Relaxed structures: CaMgC2O6

In CaMgC2O6, every C atom was replaced by Si or Ge. Each began in the structure of CaMgC2O6, and the atoms and the lattice relaxed within its symmetry.

CaMgSi2O6 (R-3), relaxed in PBE (ABINIT):
{"group": "R-3", "cell": {"a": 4.846, "c": 16.911}, "sites": [["Ca", "3a", 0, 0, 0], ["Mg", "3b", 0, 0, 0.5], ["O", "18f", 0.0053, 0.6326, 0.5583], ["Si", "6c", 0, 0, 0.1738]]}

CaMgGe2O6 (R-3), relaxed in PBE (ABINIT):
{"group": "R-3", "cell": {"a": 5.072, "c": 16.963}, "sites": [["Ca", "3a", 0, 0, 0], ["Ge", "6c", 0, 0, 0.1776], ["Mg", "3b", 0, 0, 0.5], ["O", "18f", 0.0105, 0.6469, 0.5612]]}

CaMgSi2O6 (R-3), held on the lattice of CaMgC2O6, relaxed in PBEsol (VASP):
{"group": "R-3", "cell": {"a": 4.818, "c": 15.852}, "sites": [["Ca", "3a", 0, 0, 0], ["Mg", "3b", 0, 0, 0.5], ["O", "18f", 0.0039, 0.3691, 0.5609], ["Si", "6c", 0, 0, 0.1757]]}

CaMgSi2O6 (R-3), held on the lattice of CaMgC2O6, relaxed in PBE (ABINIT):
{"group": "R-3", "cell": {"a": 4.853, "c": 16.197}, "sites": [["Ca", "3a", 0, 0, 0], ["Mg", "3b", 0, 0, 0.5], ["O", "18f", 0.004, 0.3705, 0.5601], ["Si", "6c", 0, 0, 0.1755]]}
